Relaxed structures: Tl4TiSnF12

In Tl4TiSnF12, one Tl atom in 8 (site 2 of 2) was replaced by Zn or Pb. All runs used one cell of 36 atoms, in which the atoms and the lattice relaxed.

Pb substituting for Tl (site 2 of 2) in Tl4TiSnF12 (P-3m1), 1 in 8, spin-polarized, relaxed in LDA:
36
Lattice="5.8695 -0.0259 -0.0342 -2.9571 5.0843 0.0188 -0.1109 0.0063 18.3424" pbc="T T T"
Sn -2.869 5.082 0.126
Tl 3.025 1.674 1.12
F -0.047 1.838 1.217
F 1.38 4.135 1.187
F -1.349 4.242 1.393
Pb 0.156 3.361 2.958
F 4.281 0.619 3.533
F 1.055 0.936 3.523
F 2.692 3.524 3.529
Ti 5.725 -0.01 4.574
F -1.68 4.341 5.52
F -0.227 1.556 5.624
F 1.491 4.263 5.67
Tl 2.829 1.686 5.966
Tl -0.117 3.39 7.796
F 1.294 0.832 8.035
F 4.323 0.791 8.08
F 2.828 3.423 8.062
Sn 5.78 -0.02 9.136
F -0.075 1.661 10.234
F 1.418 4.222 10.243
F -1.586 4.282 10.233
Tl 2.857 1.682 10.657
Tl -0.078 3.386 12.437
F 4.475 0.745 12.682
F 1.272 0.782 12.694
F 2.863 3.525 12.686
Ti -0.049 0.005 13.752
F -0.046 1.549 14.787
F -1.654 4.322 14.792
F 1.538 4.281 14.778
Tl 2.891 1.68 15.205
Tl -0.05 3.385 16.868
F 4.342 0.802 17.281
F 1.449 0.873 17.311
F 2.939 3.345 17.304
